Relaxed structures: CrB4

Superlattices of CrB4 and WB4 were built with (010) interfaces. Each has n planes of Cr and then n of W, and n was varied. Each stands free: its atoms and lattice relaxed, so the two kinds of layer share one in-plane lattice. The two pure crystals are given unstrained, in the same structure.

CrB4 (Pnnm), relaxed in r2SCAN (VASP):
{"group": "Pnnm", "cell": {"a": 4.711, "b": 5.452, "c": 2.848}, "sites": [["B", "4g", 0.1625, 0.3689, 0], ["B", "4g", 0.2258, 0.6805, 0], ["Cr", "2a", 0, 0, 0]]}

CrWB8 (P2/m), 1 + 1 superlattice, relaxed in PBEsol (VASP):
{"group": "P2/m", "cell": {"a": 4.854, "b": 2.901, "c": 5.624, "beta": 90.0}, "sites": [["B", "2m", 0.1991, 0, 0.3497], ["B", "2m", 0.2038, 0, 0.6536], ["B", "2n", 0.3111, 0.5, 0.164], ["B", "2n", 0.3153, 0.5, 0.8396], ["Cr", "1h", 0.5, 0.5, 0.5], ["W", "1a", 0, 0, 0]]}

CrWB8 (Pmn21), 2 + 2 superlattice, relaxed in PBEsol (VASP):
{"group": "Pmn2_1", "cell": {"a": 2.904, "b": 11.244, "c": 4.844}, "sites": [["B", "2a", 0, 0.2858, 0.8039], ["B", "2a", 0, 0.2923, 0.1801], ["B", "2a", 0, 0.4465, 0.8203], ["B", "2a", 0, 0.4527, 0.1945], ["B", "2a", 0, 0.8003, 0.7909], ["B", "2a", 0, 0.807, 0.19], ["B", "2a", 0, 0.9528, 0.8127], ["B", "2a", 0, 0.9597, 0.2076], ["Cr", "2a", 0, 0.1212, 0.0002], ["W", "2a", 0, 0.6285, 0.9999]]}

WB4 (Immm), relaxed in r2SCAN (VASP):
{"group": "Immm", "cell": {"a": 2.976, "b": 4.973, "c": 5.776}, "sites": [["B", "8l", 0, 0.1901, 0.3452], ["W", "2a", 0, 0, 0]]}
